Ag2NiSn (P4/nmm)

The starting structure is that of Ag3Sn (Pmmn), with 1/3 of the Ag replaced by Ni in one ordered arrangement.

How was it computed?
The geometry is from PBEsol (420 eV cutoff) under symmetry constraints. Values from the machine-learned potential PET-OMat-S follow a separate relaxation.

Computing times, on virtual CPUs of a shared Intel Xeon (Granite Rapids) server
Method | k-points | One run
PBEsol | 9×9×5 | 85 s on 1 CPU
r2SCAN | 9×9×5 | 48 s on 1 CPU
PET-OMat-S | n/a | under 1 s on 1 CPU
One run is the wall time to compute the 8-atom cell from scratch, at fixed geometry with those k-points, plus any analysis of its bands, orbitals and charges, which differs between methods.

The density of states is a broadened average over interpolated bands, and can be 20% or more from the value at the Fermi level itself. The properties listed below are for a state with no moment on Ni.

Where are the atoms?
Tetragonal, P4/nmm (No. 129, origin choice 1), with a = 4.156 Å, c = 7.479 Å
Ni 2a (0, 0, 0)
Ag 2c (0, 1/2, 0.231), 2b (0, 0, 1/2)
Sn 2c (1/2, 0, 0.209)

What does the calculation predict?
Property | PBEsol | PET-OMat-S
Formation energy (eV/atom) | −0.054 | −0.026
Volume per atom (Å³) | 16.14 | 17.08
Bulk modulus (GPa) | 119 | 90
Density of states at E_F (states/eV per atom) | 0.45 | n/a
Shear modulus (GPa) | 31 | 18
Highest phonon at Γ (cm⁻¹) | 203 | 186

It has no band gap in PBEsol.

What is known of its stability?
At 0 K, PBEsol finds no imaginary vibration at the zone centre.